Relaxed structures: MnCoF4

Films of MnCoF4 with (100) faces were cut to different thicknesses. Each has the bulk's composition, and bare surfaces. Indices refer to the conventional cell of the ordered crystal (Cmmm). On the tetragonal axes of the simpler crystal in which Mn and Co aren't told apart, (100) is of the type {110}. The in-plane lattice was held at the bulk's, and all atoms relaxed.

MnCoF4 (Cmmm), spin-polarized, not the ground state, relaxed in PBEsol:
{"group": "Cmmm", "cell": {"a": 6.711, "b": 6.739, "c": 3.243}, "sites": [["Co", "2a", 0, 0, 0], ["F", "4g", 0.2024, 0.5, 0], ["F", "4j", 0, 0.1886, 0.5], ["Mn", "2c", 0, 0.5, 0.5]]}

The (100) surface of MnCoF4 (Cmmm), 6.7 Å film, spin-polarized, not the ground state, relaxed in PBEsol:
12
Lattice="6.7387 0 0 0 3.2428 0 0 0 19.0723" pbc="T T F"
F 0 0 6.519
Mn 0 1.621 7.658
F 2.143 1.621 7.817
F 4.596 1.621 7.817
Co 3.369 0 8.024
F 0 0 9.079
F 3.369 0 9.993
Co 0 0 11.049
F 1.226 1.621 11.255
F 5.512 1.621 11.255
Mn 3.369 1.621 11.414
F 3.369 0 12.553

The (100) surface of MnCoF4 (Cmmm), 10.1 Å film, spin-polarized, not the ground state, relaxed in PBEsol:
18
Lattice="6.7387 0 0 0 3.2428 0 0 0 22.428" pbc="T T F"
F 0 0 6.65
F 2.147 1.621 7.743
F 4.592 1.621 7.743
Mn 0 1.621 7.792
Co 3.369 0 7.89
F 0 0 9.206
F 3.369 0 9.868
Co 0 0 11.214
F 1.275 1.621 11.214
Mn 3.369 1.621 11.214
F 5.464 1.621 11.214
F 3.369 0 12.56
F 0 0 13.222
Co 3.369 0 14.538
Mn 0 1.621 14.636
F 2.147 1.621 14.685
F 4.592 1.621 14.685
F 0 0 15.778
